Relaxed structures: Ta3Mo

Films of Ta3Mo were cut with (001), (100) or (101) faces. Each has the bulk's composition, and bare surfaces. Indices refer to the conventional cell of the ordered crystal (P4/nmm). On the cubic axes of the simpler crystal in which Mo and Ta aren't told apart, (001) is of the type {100}, (100) is of the type {100} and (101) is of the type {410}. The in-plane lattice was held at the bulk's, and all atoms relaxed.

The (001) surface of Ta3Mo (P4/nmm), 13.0 Å film, relaxed in r2SCAN:
8
Lattice="3.241 0 0 0 3.241 0 0 0 24.3052" pbc="T T F"
Ta 1.621 0 6.595
Mo 0 1.621 7.973
Ta 1.621 0 9.61
Ta 0 1.621 11.344
Ta 1.621 0 12.961
Ta 0 1.621 14.695
Mo 1.621 0 16.333
Ta 0 1.621 17.71

The (001) surface of Ta3Mo (P4/nmm), 13.0 Å film, relaxed in PBEsol:
8
Lattice="3.2242 0 0 0 3.2242 0 0 0 24.3052" pbc="T T F"
Ta 1.612 0 6.629
Mo 0 1.612 8.01
Ta 1.612 0 9.633
Ta 0 1.612 11.355
Ta 1.612 0 12.95
Ta 0 1.612 14.672
Mo 1.612 0 16.295
Ta 0 1.612 17.676

The (100) surface of Ta3Mo (P4/nmm), 9.7 Å film, relaxed in r2SCAN:
24
Lattice="3.241 0 0 0 13.1835 0 0 0 21.0603" pbc="T T F"
Ta 0 2.569 6.608
Ta 0 5.638 6.633
Ta 0 12.362 6.597
Mo 0 9.047 6.719
Ta 1.621 0.83 8.032
Mo 1.621 4.128 8.054
Ta 1.621 7.471 8.099
Ta 1.621 10.63 8.106
Ta 0 2.521 9.683
Ta 0 5.707 9.696
Mo 0 9.039 9.737
Ta 0 12.378 9.665
Mo 1.621 4.144 11.323
Ta 1.621 0.806 11.395
Ta 1.621 7.476 11.365
Ta 1.621 10.662 11.377
Ta 0 2.553 12.955
Ta 0 5.712 12.962
Mo 0 9.055 13.007
Ta 0 12.354 13.028
Mo 1.621 4.137 14.341
Ta 1.621 7.546 14.427
Ta 1.621 0.821 14.463
Ta 1.621 10.615 14.453

The (100) surface of Ta3Mo (P4/nmm), 9.7 Å film, relaxed in PBEsol:
24
Lattice="3.2242 0 0 0 13.0427 0 0 0 21.0603" pbc="T T F"
Ta 0 2.54 6.616
Ta 0 5.571 6.642
Ta 0 12.215 6.603
Mo 0 8.961 6.741
Ta 1.612 0.814 8.043
Mo 1.612 4.083 8.076
Ta 1.612 7.383 8.11
Ta 1.612 10.526 8.129
Ta 0 2.49 9.675
Ta 0 5.65 9.696
Mo 0 8.939 9.732
Ta 0 12.247 9.674
Mo 1.612 4.104 11.328
Ta 1.612 0.796 11.386
Ta 1.612 7.393 11.364
Ta 1.612 10.552 11.385
Ta 0 2.516 12.931
Ta 0 5.659 12.951
Mo 0 8.96 12.984
Ta 0 12.229 13.018
Mo 1.612 4.082 14.319
Ta 1.612 7.471 14.418
Ta 1.612 10.503 14.444
Ta 1.612 0.828 14.458

The (101) surface of Ta3Mo (P4/nmm), 9.4 Å film, relaxed in r2SCAN:
24
Lattice="13.576 0 0 0 3.241 0 0 0 21.9872" pbc="T T F"
Mo 3.549 0 6.692
Ta 12.088 1.621 6.985
Ta 6.879 0 7.504
Ta 1.743 1.621 7.636
Ta 10.039 0 7.99
Ta 4.735 1.621 8.454
Ta 13.203 0 8.795
Mo 8.044 1.621 9.153
Mo 2.841 0 9.642
Ta 11.224 1.621 9.969
Ta 6.085 0 10.397
Ta 0.901 1.621 10.832
Ta 9.157 0 11.155
Ta 3.974 1.621 11.59
Ta 12.411 0 12.018
Mo 7.217 1.621 12.345
Mo 2.014 0 12.834
Ta 10.432 1.621 13.192
Ta 5.324 0 13.534
Ta 0.019 1.621 13.997
Ta 8.316 0 14.351
Ta 3.18 1.621 14.483
Ta 11.547 0 15.002
Mo 6.51 1.621 15.295

The (101) surface of Ta3Mo (P4/nmm), 9.4 Å film, relaxed in PBEsol:
24
Lattice="13.4353 0 0 0 3.2242 0 0 0 21.9872" pbc="T T F"
Mo 3.527 0 6.725
Ta 11.961 1.612 7
Ta 6.814 0 7.513
Ta 1.717 1.612 7.647
Ta 9.937 0 8.005
Ta 4.699 1.612 8.475
Ta 13.071 0 8.806
Mo 7.962 1.612 9.172
Mo 2.813 0 9.642
Ta 11.112 1.612 9.973
Ta 6.022 0 10.399
Ta 0.885 1.612 10.827
Ta 9.069 0 11.16
Ta 3.933 1.612 11.588
Ta 12.277 0 12.014
Mo 7.141 1.612 12.345
Mo 1.992 0 12.816
Ta 10.318 1.612 13.181
Ta 5.255 0 13.513
Ta 0.017 1.612 13.982
Ta 8.238 0 14.341
Ta 3.14 1.612 14.474
Ta 11.428 0 14.987
Mo 6.427 1.612 15.262
